Relaxed structures: Si2N2O

In Si2N2O, one Si atom in 12 was replaced by Al, Ge or Sb. All runs used one cell of 30 atoms, in which the atoms and the lattice relaxed.

Al substituting for Si in Si2N2O (Cmc21), 1 in 12, spin-polarized, relaxed in r2SCAN (VASP):
30
Lattice="4.9013 2.7644 -4.4841 4.8922 2.7725 4.4792 4.8845 -5.5154 -0.01" pbc="T T T"
Al 8.469 -1.881 -2.95
Si 6.027 1.922 -2.881
N 6.698 -2.084 -2.486
N 4.374 2.016 -2.47
N 6.79 3.432 -2.485
N 6.806 0.658 -1.997
N 4.312 -0.709 -1.946
N 9.278 -0.624 -1.891
Si 6 -0.835 -1.582
Si 10.937 -0.805 -1.583
Si 3.559 0.809 -1.582
Si 8.479 0.844 -1.557
O 1.328 -1.114 0.008
O 6.228 -1.07 0.008
O 11.24 -1.098 -0.008
O 3.758 1.1 0.003
O 8.613 1.248 0.015
Si 6.01 -0.82 1.599
Si 10.896 -0.808 1.556
Si 3.559 0.82 1.593
Si 8.447 0.834 1.578
N 9.199 -0.699 1.836
N 4.336 -0.676 1.992
N 6.78 0.681 2.01
N 6.798 -2.081 2.457
N 4.341 2.078 2.469
N 6.772 3.449 2.492
Si 8.474 -1.912 2.827
Si 6.003 1.942 2.898
O 8.748 -1.553 4.356

Al substituting for Si in Si2N2O (Cmc21), 1 in 12, spin-polarized, relaxed in PBEsol (VASP) (doubtful):
30
Lattice="4.9161 2.7754 -4.5058 4.9044 2.782 4.4972 4.8993 -5.5381 -0.0105" pbc="T T T"
Al 8.494 -1.896 -2.959
Si 6.033 1.928 -2.895
N 6.72 -2.096 -2.492
N 4.383 2.024 -2.486
N 6.808 3.443 -2.49
N 4.325 -0.714 -1.958
N 6.825 0.659 -2.017
N 9.303 -0.623 -1.907
Si 6.019 -0.838 -1.595
Si 10.961 -0.811 -1.591
Si 3.574 0.816 -1.599
Si 8.501 0.843 -1.57
O 1.344 -1.107 0.007
O 6.247 -1.062 0.007
O 11.278 -1.099 -0.011
O 3.758 1.099 0.001
O 8.628 1.248 0.012
Si 6.025 -0.826 1.604
Si 10.933 -0.81 1.562
Si 3.566 0.822 1.597
Si 8.474 0.837 1.585
N 9.227 -0.704 1.847
N 4.348 -0.674 2.01
N 6.802 0.675 2.03
N 6.82 -2.097 2.456
N 4.355 2.086 2.472
N 6.792 3.454 2.489
Si 8.5 -1.922 2.841
Si 6.023 1.949 2.911
O 8.768 -1.559 4.377

Sb substituting for Si in Si2N2O (Cmc21), 1 in 12, spin-polarized, relaxed in r2SCAN (VASP):
30
Lattice="5.007 2.7631 -4.613 4.8183 2.811 4.4373 4.8744 -5.5067 -0.1317" pbc="T T T"
Sb 8.412 -1.721 -3.339
Si 6.068 1.911 -3.027
N 4.398 2.016 -2.621
N 6.842 3.436 -2.611
N 6.629 -2.169 -2.426
N 6.841 0.628 -2.136
N 4.318 -0.705 -2.031
N 9.367 -0.574 -1.975
Si 11.056 -0.78 -1.771
Si 3.558 0.812 -1.686
Si 8.507 0.901 -1.691
Si 5.978 -0.82 -1.629
O 4.382 -4.297 -0.464
O 11.357 -0.978 -0.179
O 3.708 1.104 -0.087
O 8.579 1.363 -0.137
O 1.331 -1.13 -0.005
O 6.193 -1.021 -0.04
Si 10.828 -0.805 1.364
Si 8.392 0.891 1.416
Si 5.968 -0.791 1.547
N 9.121 -0.685 1.497
Si 3.503 0.813 1.503
N 4.282 -0.676 1.932
N 6.753 0.697 1.935
N 6.798 -2.044 2.406
N 4.306 2.06 2.361
N 6.711 3.429 2.366
Si 8.508 -1.899 2.545
Si 5.965 1.946 2.828

Sb substituting for Si in Si2N2O (Cmc21), 1 in 12, spin-polarized, relaxed in PBEsol (VASP):
30
Lattice="5.0151 2.7786 -4.6329 4.8349 2.8162 4.4597 4.885 -5.5239 -0.1212" pbc="T T T"
Sb 8.435 -1.731 -3.34
Si 6.083 1.917 -3.036
N 4.41 2.02 -2.62
N 6.855 3.447 -2.617
N 6.64 -2.175 -2.432
N 6.861 0.625 -2.151
N 4.323 -0.706 -2.035
N 9.388 -0.575 -1.961
Si 11.083 -0.779 -1.765
Si 3.563 0.816 -1.687
Si 8.527 0.906 -1.69
Si 5.99 -0.82 -1.632
O 4.388 -4.275 -0.466
O 11.406 -0.978 -0.167
O 3.717 1.111 -0.081
O 8.594 1.382 -0.13
O 1.336 -1.134 -0.002
O 6.215 -1.021 -0.036
Si 10.855 -0.81 1.377
Si 8.412 0.895 1.427
N 9.141 -0.689 1.499
Si 3.511 0.812 1.514
Si 5.983 -0.795 1.558
N 4.292 -0.681 1.946
N 6.769 0.696 1.954
N 6.812 -2.053 2.421
N 4.314 2.066 2.379
N 6.727 3.438 2.379
Si 8.528 -1.9 2.567
Si 5.978 1.951 2.848
